Relaxed structures from a DFT study of interstitial C in ZnO (P63mc)

They can include metastable forms and reference structures, such as a clean host or a free molecule. Learned potentials proposed many of the starting structures, and made any amorphous part.

A periodic cell (CO70Zn70, charge +2), relaxed in r2SCAN:
141
Lattice="9.7064 5.604 -5.2116 3.2355 11.208 5.2116 11.3242 -2.802 5.2116" pbc="T T T"
O 8.933 5.232 -3.603
O 9.88 7.267 -3.452
O 11.514 4.614 -3.226
C 8.946 6.404 -3.089
Zn 6.16 3.562 -2.491
Zn 9.953 3.69 -2.546
Zn 11.635 6.407 -2.542
Zn 7.482 6.944 -1.976
O 1.696 0.889 -0.705
O 9.688 9.253 -0.669
O 12.936 3.731 -0.614
O 16.171 3.744 -0.613
O 6.474 3.761 -0.625
O 9.675 3.78 -0.635
O 11.298 6.528 -0.636
O 14.527 6.549 -0.623
O 12.919 9.323 -0.617
O 16.142 9.353 -0.587
O 11.321 12.102 -0.627
O 14.535 12.13 -0.543
O 7.918 6.604 -0.179
Zn 3.273 1.868 -0.04
Zn 6.492 1.857 0.032
Zn 9.697 1.888 0.015
Zn 12.963 1.856 -0.012
Zn 4.835 4.696 0.048
Zn 11.332 4.66 0.037
Zn 14.549 4.684 -0.001
Zn 17.77 4.69 0.028
Zn 12.923 7.472 0.046
Zn 16.138 7.489 0.018
Zn 8.089 10.229 -0.007
Zn 11.293 10.233 0.004
Zn 12.91 13.076 -0.004
Zn 8.081 4.66 0.092
Zn 9.708 7.433 0.084
Zn 14.521 10.26 0.057
Zn 6.229 7.593 0.278
O 3.312 1.889 1.938
O 9.725 13.077 1.949
O 4.923 -0.915 1.996
O 6.493 1.904 1.987
O 9.692 1.889 1.984
O 12.942 1.877 1.967
O 16.168 1.898 1.971
O 1.611 4.607 1.966
O 4.846 4.678 2.002
O 8.068 4.66 2.046
O 11.27 4.674 1.994
O 14.444 4.704 1.973
O 17.528 4.784 1.997
O 19.41 7.389 1.985
O 9.709 7.466 2.04
O 12.893 7.486 2.006
O 16.085 7.541 1.992
O 8.098 10.241 1.962
O 17.806 10.236 1.996
O 11.305 10.283 1.976
O 14.511 10.297 2.024
O 16.2 13.029 1.994
O 12.922 13.131 1.978
O 6.395 7.495 2.182
Zn 4.917 0.941 2.62
Zn 14.518 0.925 2.591
Zn 8.086 0.953 2.638
Zn 11.312 0.97 2.562
Zn 3.251 3.729 2.629
Zn 12.87 3.732 2.617
Zn 15.988 3.745 2.63
Zn 8.066 6.544 2.619
Zn 21.04 6.524 2.596
Zn 14.507 6.556 2.627
Zn 17.69 6.661 2.601
Zn 9.712 9.331 2.637
Zn 12.912 9.343 2.64
Zn 19.415 9.292 2.6
Zn 16.145 9.401 2.625
Zn 8.105 12.084 2.589
Zn 11.34 12.139 2.604
Zn 17.823 12.105 2.603
Zn 14.552 12.162 2.612
Zn 16.334 14.867 2.63
Zn 6.45 3.75 2.661
Zn 9.675 3.74 2.663
Zn 4.789 6.508 2.715
Zn 11.311 6.525 2.665
Zn 6.482 9.383 2.691
O 9.67 -1.794 4.505
O 3.287 9.318 4.531
O 8.054 0.949 4.612
O 11.325 0.946 4.565
O 14.58 0.939 4.565
O 9.69 3.716 4.63
O 12.909 3.718 4.591
O 16.144 3.747 4.602
O 8.094 6.527 4.607
O 11.327 6.526 4.635
O 14.545 6.537 4.605
O 17.776 6.52 4.579
O 6.513 9.341 4.642
O 9.723 9.339 4.602
O 12.948 9.35 4.62
O 19.434 9.297 4.578
O 16.183 9.366 4.602
O 8.131 12.145 4.558
O 17.82 12.134 4.586
O 11.332 12.165 4.571
O 14.549 12.174 4.593
O 21.069 12.153 4.617
Zn 11.39 -0.954 4.841
Zn 22.71 13.124 4.89
Zn 9.691 1.846 5.209
Zn 12.955 1.857 5.199
Zn 8.068 4.668 5.224
Zn 11.299 4.656 5.235
Zn 14.498 4.67 5.216
Zn 6.476 7.456 5.218
Zn 9.697 7.47 5.22
Zn 12.931 7.48 5.237
Zn 16.157 7.501 5.184
Zn 4.881 10.255 5.225
Zn 8.123 10.284 5.239
Zn 11.324 10.296 5.202
Zn 14.565 10.302 5.209
Zn 17.833 10.261 5.187
Zn 21.039 10.257 5.175
Zn 19.422 13.086 5.187
O 11.323 4.636 7.217
O 14.539 4.632 7.189
O 9.723 7.465 7.21
O 12.954 7.463 7.232
O 16.208 7.456 7.155
O 11.321 10.316 7.174
O 14.596 10.286 7.207
O 17.857 10.28 7.168
Zn 16.241 9.321 7.731
Zn 12.929 9.371 7.715
Zn 12.937 3.691 7.82
Zn 11.322 6.507 7.805
Zn 14.606 6.509 7.755
Zn 9.755 9.332 7.829

A periodic cell (CO70Zn70, charge +4), relaxed in r2SCAN:
141
Lattice="9.7064 5.604 -5.2116 3.2355 11.208 5.2116 11.3242 -2.802 5.2116" pbc="T T T"
O 8.175 4.689 -3.256
O 9.735 7.456 -3.256
O 11.364 4.658 -3.212
Zn 6.653 3.652 -2.706
Zn 9.763 3.743 -2.55
Zn 8.133 6.538 -2.618
Zn 11.335 6.522 -2.603
O 6.609 3.653 -0.693
Zn 4.876 4.311 -0.715
O 9.723 9.331 -0.659
O 11.361 12.12 -0.657
O 1.599 0.871 -0.646
O 9.731 3.745 -0.591
O 8.092 6.532 -0.639
O 11.339 6.55 -0.634
O 14.563 6.565 -0.579
O 12.954 9.357 -0.646
O 12.96 3.767 -0.534
O 16.182 3.722 -0.442
O 14.581 12.192 -0.342
Zn 3.209 1.782 -0.004
Zn 6.492 1.8 0.019
Zn 9.702 1.87 0.015
Zn 12.925 1.866 -0.039
Zn 8.129 4.68 0.007
Zn 11.324 4.697 0.027
Zn 17.858 4.722 -0.024
Zn 9.74 7.477 0
Zn 12.929 7.487 0.027
Zn 16.181 7.518 0.003
Zn 8.132 10.289 -0.026
Zn 11.317 10.252 0.03
Zn 14.54 4.727 0.056
Zn 6.678 7.576 0.069
Zn 14.532 10.252 0.073
Zn 12.866 13.082 0.121
C 4.286 6.014 1.191
O 4.67 4.942 1.769
O 3.555 6.914 1.788
O 1.607 4.628 1.921
O 8.167 10.299 1.943
O 9.75 13.026 1.949
O 4.88 -0.933 2.048
O 3.259 1.864 1.964
O 6.431 1.909 1.985
O 9.66 1.886 1.992
O 12.882 1.861 1.953
O 8.074 4.736 1.978
O 11.297 4.704 2.002
O 17.833 4.687 2
O 9.737 7.496 1.967
O 12.942 7.498 1.994
O 16.208 7.506 1.974
O 19.427 7.483 1.956
O 6.575 7.558 1.999
O 11.348 10.268 1.98
O 14.567 10.276 2.022
O 17.808 10.298 1.998
O 14.552 4.695 2.128
O 12.936 13.086 2.056
O 16.205 1.814 2.191
Zn 16.209 3.736 2.172
O 16.212 13.091 2.168
Zn 14.429 0.853 2.473
Zn 12.868 3.703 2.547
Zn 8.06 0.932 2.605
Zn 11.263 0.923 2.584
Zn 3.099 3.646 2.65
Zn 9.7 3.744 2.607
Zn 20.996 6.501 2.581
Zn 11.337 6.565 2.627
Zn 14.58 6.64 2.569
Zn 17.813 6.574 2.59
Zn 9.746 9.343 2.637
Zn 19.425 9.348 2.565
Zn 16.195 9.367 2.632
Zn 8.138 12.144 2.623
Zn 14.553 12.137 2.643
Zn 4.855 0.933 2.657
Zn 6.638 3.683 2.651
Zn 8.202 6.564 2.683
Zn 12.947 9.358 2.651
Zn 6.594 9.481 2.666
Zn 11.342 12.102 2.66
Zn 17.842 12.13 2.704
Zn 16.2 14.984 2.709
Zn 5.252 7.049 3.164
O 14.457 0.835 4.496
O 19.442 9.331 4.537
O 9.712 -1.884 4.572
O 11.278 0.907 4.559
O 8.064 0.962 4.581
O 12.873 3.685 4.561
O 6.434 3.793 4.559
O 9.657 3.75 4.582
O 11.328 6.544 4.606
O 17.799 6.53 4.575
O 8.091 6.567 4.635
O 14.581 6.626 4.59
O 3.269 9.287 4.564
O 6.494 9.306 4.619
O 9.698 9.326 4.606
O 16.188 9.349 4.598
O 12.935 9.364 4.617
O 8.095 12.123 4.595
O 11.337 12.108 4.621
O 14.542 12.134 4.618
O 21.066 12.122 4.639
O 17.828 12.136 4.686
Zn 14.326 4.816 4.845
Zn 11.334 -0.949 5.192
Zn 12.888 1.808 5.158
Zn 9.698 1.879 5.191
O 15.973 3.476 5.163
Zn 8.067 4.696 5.245
Zn 11.258 4.678 5.192
Zn 12.904 7.525 5.219
Zn 16.226 7.507 5.214
Zn 17.829 10.233 5.192
Zn 21.047 10.229 5.198
Zn 14.566 10.276 5.225
Zn 22.688 13.08 5.208
Zn 9.729 7.485 5.289
Zn 4.88 10.242 5.257
Zn 8.116 10.271 5.285
Zn 11.304 10.254 5.255
Zn 19.455 13.016 5.263
Zn 6.605 7.528 5.467
O 11.383 4.68 7.174
O 16.241 7.444 7.191
O 12.936 7.467 7.197
O 17.831 10.209 7.167
O 11.279 10.27 7.241
O 14.562 10.25 7.203
O 9.73 7.479 7.269
Zn 12.917 9.383 7.811
Zn 16.199 9.364 7.811
Zn 12.812 3.599 7.856
Zn 11.334 6.526 7.868
Zn 14.584 6.894 7.914
Zn 9.702 9.328 7.948

A periodic cell (CO70Zn70), relaxed in r2SCAN:
141
Lattice="9.7064 5.604 -5.2116 3.2355 11.208 5.2116 11.3242 -2.802 5.2116" pbc="T T T"
O 8.036 4.588 -3.27
O 11.353 4.65 -3.235
C 9.943 7.627 -3.025
Zn 6.418 3.669 -2.609
Zn 9.711 3.765 -2.622
Zn 7.734 6.343 -2.54
Zn 11.47 6.49 -2.538
O 1.638 0.922 -0.703
O 16.146 3.732 -0.65
O 8.093 6.544 -0.651
O 6.463 3.746 -0.636
O 12.931 3.737 -0.643
O 9.698 3.761 -0.647
O 14.585 6.545 -0.622
O 12.958 9.354 -0.621
O 11.341 12.173 -0.626
O 11.382 6.532 -0.544
O 9.728 9.421 -0.49
Zn 3.221 1.861 0.007
Zn 6.462 1.873 0.005
Zn 9.692 1.891 -0.039
Zn 12.949 1.873 -0.033
Zn 17.783 4.65 -0.038
Zn 4.836 4.66 0.008
Zn 8.083 4.664 0.016
Zn 11.323 4.657 0.016
Zn 14.543 4.675 -0.018
Zn 6.458 7.47 0.016
Zn 9.735 7.5 -0.039
Zn 12.988 7.498 0.026
Zn 16.215 7.462 -0.001
Zn 8.056 10.287 0.038
Zn 11.382 10.322 0.041
Zn 14.579 10.28 0.013
Zn 12.955 13.114 -0.001
O 20.41 4.39 1.357
O 9.696 1.887 1.939
O 12.961 1.88 1.944
O 17.672 4.664 1.946
O 9.696 7.469 1.947
O 4.849 -0.933 1.965
O 3.327 1.88 1.98
O 6.503 1.88 1.975
O 16.166 1.861 1.966
O 1.652 4.735 1.988
O 4.858 4.675 1.979
O 8.077 4.675 1.979
O 11.302 4.661 1.987
O 14.505 4.676 1.957
O 6.468 7.459 1.978
O 12.954 7.486 2.002
O 16.195 7.47 1.979
O 19.411 7.504 1.983
O 8.064 10.268 2.005
O 11.347 10.286 2.016
O 14.569 10.279 1.99
O 17.783 10.281 1.968
O 9.691 13.039 1.956
O 12.951 13.095 1.977
O 16.176 13.063 1.968
Zn 11.325 0.992 2.518
Zn 4.913 0.923 2.612
Zn 8.109 0.929 2.588
Zn 14.55 0.931 2.609
Zn 3.238 3.744 2.611
Zn 6.463 3.737 2.613
Zn 9.686 3.737 2.613
Zn 12.912 3.733 2.612
Zn 16.073 3.719 2.604
Zn 4.849 6.532 2.614
Zn 8.095 6.542 2.605
Zn 11.319 6.543 2.566
Zn 14.575 6.534 2.587
Zn 17.82 6.525 2.588
Zn 6.461 9.319 2.618
Zn 9.708 9.34 2.564
Zn 12.96 9.349 2.627
Zn 16.183 9.337 2.611
Zn 19.397 9.366 2.601
Zn 8.081 12.131 2.613
Zn 14.56 12.148 2.61
Zn 17.801 12.146 2.576
Zn 11.33 12.165 2.593
Zn 16.195 14.919 2.596
Zn 21.048 6.702 2.742
O 9.566 -1.951 4.361
O 11.326 0.938 4.51
O 11.303 6.521 4.549
O 9.685 9.33 4.548
Zn 11.24 -1.003 4.613
O 8.115 0.917 4.57
O 14.543 0.927 4.585
O 6.473 3.727 4.589
O 9.702 3.714 4.585
O 12.937 3.721 4.585
O 16.177 3.724 4.576
O 4.847 6.54 4.589
O 8.082 6.53 4.578
O 14.569 6.515 4.56
O 17.809 6.518 4.565
O 6.456 9.339 4.588
O 12.942 9.338 4.609
O 16.174 9.335 4.594
O 19.4 9.335 4.574
O 3.234 9.37 4.565
O 8.083 12.147 4.585
O 14.552 12.141 4.592
O 17.792 12.148 4.554
O 21.003 12.123 4.562
O 11.313 12.164 4.564
Zn 12.932 7.436 5.141
Zn 11.29 10.285 5.14
Zn 9.729 1.843 5.225
Zn 12.921 1.851 5.225
Zn 8.091 4.662 5.204
Zn 11.315 4.661 5.2
Zn 14.553 4.657 5.213
Zn 16.186 7.447 5.17
Zn 6.468 7.469 5.204
Zn 9.702 7.47 5.19
Zn 4.847 10.293 5.218
Zn 8.08 10.272 5.198
Zn 14.562 10.275 5.22
Zn 17.798 10.293 5.181
Zn 21.021 10.261 5.192
Zn 19.405 13.08 5.195
Zn 22.622 13.072 5.169
O 12.935 7.41 7.114
O 16.186 7.445 7.148
O 11.27 10.299 7.114
O 11.317 4.667 7.178
O 14.58 4.684 7.183
O 9.709 7.476 7.165
O 14.556 10.267 7.229
O 17.816 10.288 7.159
Zn 12.855 9.289 7.61
Zn 16.234 9.304 7.724
Zn 12.955 3.79 7.821
Zn 11.313 6.532 7.798
Zn 14.564 6.552 7.796
Zn 9.695 9.337 7.798

A periodic cell (CO70Zn70, charge +1, atomic moments summing to 0.8 μB), relaxed in r2SCAN:
141
Lattice="9.7064 5.604 -5.2116 3.2355 11.208 5.2116 11.3242 -2.802 5.2116" pbc="T T T"
O 8.044 4.594 -3.265
O 11.336 4.672 -3.229
C 9.98 7.639 -2.978
Zn 6.417 3.652 -2.616
Zn 9.71 3.74 -2.616
Zn 7.666 6.3 -2.495
Zn 11.554 6.445 -2.47
O 1.632 0.924 -0.689
O 6.472 3.746 -0.642
O 12.926 3.738 -0.637
O 16.146 3.733 -0.646
O 9.698 3.756 -0.641
O 8.095 6.543 -0.639
O 14.572 6.551 -0.63
O 12.947 9.345 -0.617
O 11.342 12.147 -0.63
O 11.364 6.525 -0.53
O 9.716 9.392 -0.508
Zn 3.227 1.867 -0.004
Zn 6.469 1.875 0.001
Zn 9.693 1.885 -0.023
Zn 12.953 1.872 -0.017
Zn 11.317 4.639 0.044
Zn 4.85 4.667 -0.002
Zn 8.087 4.656 0.024
Zn 14.541 4.682 -0.02
Zn 17.773 4.655 -0.039
Zn 6.455 7.479 0.024
Zn 9.723 7.485 0.006
Zn 12.985 7.497 0.047
Zn 16.198 7.474 0.001
Zn 14.572 10.275 0.018
Zn 12.956 13.089 -0.002
Zn 8.055 10.295 0.054
Zn 11.373 10.305 0.061
O 20.495 4.429 1.421
O 17.691 4.67 1.949
O 4.836 -0.931 1.972
O 3.303 1.877 1.977
O 6.496 1.885 1.974
O 9.689 1.89 1.953
O 12.966 1.884 1.959
O 16.174 1.866 1.967
O 1.662 4.725 1.977
O 4.858 4.671 1.97
O 8.081 4.678 1.983
O 11.302 4.661 2.007
O 14.505 4.689 1.955
O 6.474 7.46 1.983
O 9.698 7.469 1.974
O 12.944 7.482 2.013
O 16.192 7.476 1.98
O 19.429 7.479 1.992
O 8.069 10.265 2.014
O 11.336 10.273 2.023
O 14.555 10.269 1.997
O 17.776 10.272 1.979
O 9.698 13.027 1.956
O 12.953 13.084 1.978
O 16.166 13.059 1.98
Zn 11.325 1.006 2.516
Zn 4.915 0.927 2.605
Zn 8.097 0.937 2.604
Zn 14.561 0.935 2.609
Zn 3.256 3.745 2.62
Zn 6.468 3.744 2.611
Zn 9.683 3.741 2.629
Zn 12.922 3.741 2.619
Zn 16.066 3.73 2.597
Zn 4.859 6.527 2.613
Zn 8.089 6.538 2.616
Zn 11.318 6.538 2.599
Zn 14.571 6.545 2.598
Zn 17.804 6.537 2.599
Zn 6.464 9.316 2.629
Zn 9.703 9.336 2.601
Zn 16.169 9.339 2.627
Zn 19.392 9.366 2.602
Zn 8.086 12.13 2.622
Zn 14.555 12.132 2.625
Zn 17.791 12.139 2.594
Zn 11.335 12.152 2.6
Zn 16.189 14.912 2.601
Zn 12.949 9.341 2.65
Zn 21.076 6.801 2.771
O 9.588 -1.937 4.404
O 11.327 0.948 4.521
Zn 11.251 -0.979 4.55
O 8.106 0.924 4.583
O 14.555 0.931 4.584
O 6.468 3.732 4.585
O 9.696 3.715 4.6
O 12.944 3.73 4.592
O 16.184 3.73 4.571
O 4.851 6.531 4.586
O 8.081 6.53 4.589
O 11.305 6.52 4.574
O 14.571 6.521 4.568
O 17.811 6.524 4.575
O 6.452 9.334 4.601
O 9.684 9.331 4.576
O 12.938 9.337 4.633
O 16.171 9.337 4.611
O 19.405 9.331 4.575
O 3.232 9.355 4.58
O 8.085 12.147 4.594
O 14.554 12.137 4.61
O 17.792 12.142 4.569
O 21.009 12.119 4.568
O 11.316 12.162 4.569
Zn 9.721 1.848 5.223
Zn 12.937 1.861 5.208
Zn 8.082 4.664 5.213
Zn 11.315 4.659 5.205
Zn 14.563 4.664 5.212
Zn 12.937 7.432 5.165
Zn 6.466 7.462 5.214
Zn 9.698 7.467 5.204
Zn 16.183 7.451 5.189
Zn 4.844 10.285 5.213
Zn 8.075 10.271 5.204
Zn 11.289 10.292 5.165
Zn 14.558 10.273 5.238
Zn 17.802 10.285 5.196
Zn 21.032 10.254 5.192
Zn 19.406 13.077 5.192
Zn 22.624 13.065 5.17
O 12.935 7.411 7.138
O 11.268 10.303 7.139
O 11.32 4.654 7.185
O 14.591 4.685 7.185
O 16.187 7.446 7.166
O 9.7 7.47 7.181
O 17.821 10.288 7.172
O 14.552 10.269 7.256
Zn 12.844 9.285 7.636
Zn 16.241 9.304 7.728
Zn 12.971 3.797 7.816
Zn 11.306 6.523 7.801
Zn 14.564 6.546 7.812
Zn 9.685 9.335 7.799

A periodic cell (CO70Zn70, charge +3, atomic moments summing to 0.8 μB), relaxed in r2SCAN:
141
Lattice="9.7064 5.604 -5.2116 3.2355 11.208 5.2116 11.3242 -2.802 5.2116" pbc="T T T"
O 8.661 5.139 -3.419
O 9.724 7.177 -3.356
O 11.429 4.641 -3.229
C 8.818 6.333 -3.083
Zn 6.162 3.569 -2.504
Zn 9.975 3.618 -2.502
Zn 11.642 6.405 -2.503
O 1.678 0.899 -0.675
O 12.92 3.741 -0.624
O 16.153 3.745 -0.615
O 6.477 3.769 -0.638
O 9.689 3.763 -0.611
O 11.301 6.527 -0.616
O 14.523 6.557 -0.623
O 9.696 9.284 -0.644
O 12.916 9.331 -0.611
O 11.319 12.114 -0.635
O 14.537 12.13 -0.536
O 7.99 6.587 -0.284
Zn 3.271 1.881 -0.037
Zn 6.478 1.866 0.025
Zn 9.694 1.869 0.029
Zn 12.95 1.87 -0.005
Zn 4.839 4.697 0.039
Zn 14.533 4.693 -0.01
Zn 17.764 4.687 -0.05
Zn 16.135 7.495 0.01
Zn 8.077 10.238 0.003
Zn 11.312 10.262 0.035
Zn 12.91 13.065 0.01
Zn 8.087 4.634 0.084
Zn 11.332 4.658 0.069
Zn 9.741 7.472 0.1
Zn 12.93 7.484 0.057
Zn 14.524 10.257 0.064
Zn 6.257 7.588 0.332
O 3.28 1.894 1.942
O 17.546 4.795 1.933
O 9.718 13.079 1.948
O 4.889 -0.906 2.005
O 6.48 1.91 1.982
O 9.687 1.891 1.997
O 12.937 1.891 1.974
O 16.164 1.903 1.962
O 1.616 4.618 1.964
O 4.843 4.68 1.991
O 8.066 4.673 2.032
O 11.269 4.686 2.018
O 14.442 4.72 1.968
O 19.395 7.418 1.976
O 9.701 7.474 2.045
O 12.885 7.498 2.015
O 16.072 7.545 1.985
O 8.089 10.246 1.968
O 11.297 10.281 1.998
O 14.5 10.284 2.029
O 17.786 10.25 2.004
O 16.177 13.044 2.004
O 12.914 13.094 1.988
O 6.422 7.484 2.204
Zn 14.512 0.93 2.585
Zn 4.908 0.955 2.622
Zn 8.074 0.961 2.627
Zn 11.312 0.982 2.565
Zn 3.252 3.737 2.64
Zn 12.87 3.743 2.626
Zn 15.964 3.741 2.592
Zn 14.495 6.571 2.633
Zn 17.682 6.703 2.574
Zn 19.4 9.326 2.597
Zn 16.134 9.403 2.634
Zn 8.099 12.093 2.59
Zn 11.316 12.135 2.629
Zn 14.553 12.136 2.629
Zn 17.805 12.119 2.611
Zn 16.287 14.887 2.617
Zn 9.668 3.744 2.663
Zn 6.451 3.757 2.655
Zn 4.798 6.496 2.728
Zn 8.092 6.533 2.661
Zn 11.31 6.539 2.681
Zn 21.027 6.675 2.653
Zn 9.7 9.337 2.654
Zn 12.9 9.348 2.676
Zn 6.49 9.385 2.712
Zn 18.622 4.199 3.287
O 9.684 -1.829 4.538
O 14.583 0.948 4.56
O 8.055 0.956 4.606
O 11.324 0.952 4.58
O 9.691 3.729 4.629
O 12.938 3.727 4.598
O 6.439 3.755 4.618
O 16.214 3.756 4.569
O 8.098 6.531 4.631
O 11.332 6.535 4.648
O 14.56 6.532 4.61
O 17.791 6.478 4.557
O 3.276 9.323 4.562
O 9.714 9.346 4.617
O 19.421 9.293 4.575
O 16.18 9.352 4.612
O 17.798 12.135 4.593
O 21.031 12.137 4.601
O 8.118 12.153 4.559
O 11.323 12.163 4.591
O 14.547 12.163 4.608
O 6.509 9.343 4.66
O 12.947 9.342 4.654
Zn 11.379 -0.94 4.8
Zn 22.672 13.078 4.842
Zn 9.688 1.861 5.198
Zn 12.962 1.864 5.197
Zn 8.067 4.668 5.236
Zn 11.313 4.657 5.223
Zn 14.539 4.666 5.213
Zn 6.476 7.453 5.232
Zn 9.702 7.477 5.233
Zn 16.172 7.49 5.188
Zn 21.029 10.25 5.177
Zn 4.88 10.256 5.218
Zn 8.12 10.3 5.247
Zn 11.318 10.293 5.221
Zn 14.567 10.296 5.235
Zn 17.824 10.265 5.192
Zn 19.402 13.086 5.177
Zn 12.946 7.467 5.256
O 11.324 4.631 7.206
O 14.565 4.63 7.185
O 16.216 7.448 7.166
O 9.708 7.47 7.219
O 11.313 10.308 7.199
O 14.592 10.284 7.242
O 17.846 10.283 7.174
O 12.959 7.449 7.258
Zn 16.243 9.315 7.74
Zn 12.923 9.357 7.716
Zn 12.949 3.712 7.813
Zn 11.303 6.5 7.786
Zn 14.617 6.497 7.771
Zn 9.726 9.336 7.826

A periodic cell (CO36Zn36, charge +2), relaxed in r2SCAN:
73
Lattice="9.7064 0 0 4.8532 8.406 0 0 0 10.4233" pbc="T T T"
O 9.717 2.321 1.578
O 3.209 1.844 1.984
O 6.503 1.844 1.982
O 4.849 4.632 1.968
O 8.062 4.673 1.958
O 11.343 4.675 1.961
O 6.457 7.441 1.956
O 12.958 7.441 1.961
O 9.705 7.469 1.974
C 9.701 1.402 2.282
Zn 4.855 0.94 2.575
Zn 3.238 3.723 2.609
Zn 6.454 3.723 2.609
Zn 4.853 6.474 2.608
Zn 8.082 6.536 2.573
Zn 11.328 6.538 2.572
Zn 1.966 0.681 2.834
Zn 7.743 0.684 2.839
Zn 9.701 4.249 2.81
O 4.858 0.933 4.548
O 8.091 6.542 4.545
O 11.326 6.543 4.545
O 3.24 3.731 4.569
O 6.471 3.731 4.57
O 9.707 3.732 4.643
O 4.859 6.538 4.57
O 1.642 0.928 4.696
O 8.07 0.923 4.7
Zn 4.856 4.668 5.213
Zn 8.04 4.692 5.235
Zn 11.379 4.692 5.233
Zn 9.71 7.476 5.209
Zn 3.3 1.905 5.265
Zn 6.42 1.903 5.266
Zn 9.709 1.863 5.286
Zn 6.471 7.408 5.269
Zn 12.953 7.402 5.269
O 3.261 1.881 7.21
O 6.438 1.88 7.21
O 4.847 4.664 7.177
O 8.039 4.697 7.179
O 11.357 4.691 7.178
O 6.462 7.44 7.211
O 12.941 7.438 7.21
O 9.704 7.474 7.177
O 9.702 1.877 7.281
Zn 1.683 0.893 7.746
Zn 8.014 0.892 7.746
Zn 9.694 3.843 7.695
Zn 3.243 3.743 7.839
Zn 6.448 3.741 7.836
Zn 4.846 6.507 7.839
Zn 8.097 6.547 7.84
Zn 11.306 6.541 7.837
Zn 4.848 0.918 7.854
Zn 9.706 1.924 9.714
O 9.715 3.832 9.687
O 1.635 0.932 9.756
O 4.862 0.948 9.826
O 8.078 0.929 9.757
O 3.236 3.732 9.808
O 6.484 3.741 9.807
O 4.861 6.532 9.807
O 8.096 6.559 9.807
O 11.337 6.556 9.806
Zn 3.233 1.871 10.409
Zn 6.49 1.881 10.405
Zn 4.858 4.664 10.416
Zn 8.096 4.687 10.39
Zn 11.34 4.685 10.394
Zn 6.468 7.48 10.386
Zn 9.718 7.481 10.409
Zn 12.963 7.48 10.393

A periodic cell (CO36Zn36, charge +2), relaxed in r2SCAN:
73
Lattice="9.7064 0 0 4.8532 8.406 0 0 0 10.4233" pbc="T T T"
Zn 11.325 4.667 0.011
O 8.145 3.679 1.594
O 9.427 1.842 1.741
O 4.972 4.682 1.949
O 12.972 7.475 1.948
O 6.292 1.745 1.963
O 3.103 1.884 1.979
O 11.532 4.807 1.992
O 9.641 7.413 1.977
O 6.396 7.517 1.954
C 9.148 3.08 2.11
Zn 4.677 0.895 2.617
Zn 1.492 0.974 2.571
Zn 6.359 3.566 2.647
Zn 3.368 3.743 2.566
Zn 4.823 6.516 2.623
Zn 11.333 6.644 2.606
Zn 7.818 0.803 2.661
Zn 7.996 6.853 2.731
Zn 10.332 4.057 3.253
O 1.541 0.986 4.526
O 3.255 3.762 4.546
O 4.782 0.919 4.576
O 8.077 0.992 4.569
O 6.519 3.737 4.562
O 8.061 6.534 4.602
O 4.85 6.553 4.577
O 11.326 6.594 4.579
O 9.843 3.864 5.06
Zn 3.185 1.899 5.203
Zn 6.401 1.852 5.201
Zn 4.889 4.685 5.201
Zn 6.431 7.524 5.222
Zn 12.966 7.517 5.213
Zn 9.672 1.891 5.292
Zn 8.065 4.694 5.306
Zn 9.706 7.476 5.269
Zn 11.582 4.846 5.438
O 6.396 1.848 7.147
O 3.194 1.888 7.168
O 4.838 4.669 7.155
O 6.451 7.471 7.174
O 9.677 7.463 7.221
O 12.92 7.464 7.163
O 9.666 1.846 7.257
O 8.054 4.674 7.27
O 11.416 4.737 7.337
Zn 9.763 3.775 7.694
Zn 1.617 0.92 7.795
Zn 4.789 0.936 7.826
Zn 7.996 0.915 7.76
Zn 6.421 3.702 7.769
Zn 4.825 6.529 7.788
Zn 8.052 6.557 7.835
Zn 3.28 3.717 7.896
Zn 11.311 6.606 7.906
O 7.984 0.897 9.732
O 6.409 3.672 9.74
O 9.769 3.729 9.705
O 1.594 0.893 9.786
O 4.773 0.896 9.795
O 4.818 6.524 9.762
O 8.039 6.481 9.839
O 3.239 3.72 9.857
O 11.288 6.543 9.863
Zn 9.636 1.829 10.019
Zn 8.076 4.574 10.079
Zn 6.396 1.826 10.401
Zn 3.186 1.852 10.414
Zn 4.862 4.673 10.389
Zn 6.418 7.437 10.39
Zn 9.653 7.446 10.407
Zn 12.93 7.46 10.397

A periodic cell (CO36Zn36, charge +4), relaxed in HSE06:
73
Lattice="9.7064 0 0 4.8532 8.406 0 0 0 10.4233" pbc="T T T"
Zn 8.12 4.661 -0.001
O 4.683 6.26 0.071
Zn 6.629 7.542 0.105
C 4.333 6.006 1.298
O 11.333 4.646 1.947
O 4.718 4.953 1.89
O 13.304 6.891 1.881
O 3.311 1.924 1.955
O 6.468 1.948 1.956
O 9.736 1.869 1.972
O 8.084 4.717 1.974
O 9.804 7.495 1.956
O 6.538 7.537 2.056
Zn 4.885 0.942 2.606
Zn 1.702 1.062 2.601
Zn 6.544 3.782 2.611
Zn 9.702 3.761 2.581
Zn 8.197 6.571 2.617
Zn 8.093 1.295 2.7
Zn 3.13 3.692 2.68
Zn 11.238 6.43 2.654
Zn 5.266 7.062 3.302
O 9.696 3.708 4.536
O 6.444 3.762 4.547
O 1.61 0.893 4.564
O 4.864 0.925 4.557
O 8.105 0.907 4.557
O 3.245 3.734 4.606
O 8.108 6.549 4.573
O 11.341 6.531 4.569
O 4.872 6.565 5.018
Zn 3.253 1.838 5.194
Zn 6.453 1.868 5.178
Zn 9.739 1.872 5.234
Zn 8.115 4.679 5.176
Zn 11.286 4.652 5.189
Zn 9.729 7.483 5.221
Zn 4.847 4.574 5.292
Zn 12.812 7.525 5.317
Zn 6.733 7.582 5.439
O 6.473 1.829 7.132
O 8.122 4.69 7.136
O 11.287 4.663 7.137
O 3.22 1.797 7.152
O 9.723 1.855 7.189
O 9.69 7.464 7.182
Zn 4.854 6.543 7.325
O 6.503 7.467 7.347
O 12.903 7.475 7.315
O 4.851 4.618 7.385
Zn 3.095 3.636 7.7
Zn 6.615 3.661 7.701
Zn 4.854 0.918 7.798
Zn 8.099 0.988 7.793
Zn 9.696 3.724 7.803
Zn 11.249 6.486 7.788
Zn 1.609 0.953 7.885
Zn 8.135 6.499 7.876
Zn 4.872 4.398 9.647
O 3.156 3.67 9.702
O 6.582 3.688 9.707
O 4.876 0.931 9.78
O 8.123 0.964 9.8
O 9.701 3.726 9.775
O 8.079 6.527 9.845
O 11.294 6.486 9.782
O 1.609 0.902 9.853
Zn 12.771 7.568 10.098
Zn 3.26 1.845 10.404
Zn 6.47 1.866 10.398
Zn 9.735 1.896 10.418
Zn 11.305 4.623 10.391
Zn 9.708 7.481 10.402
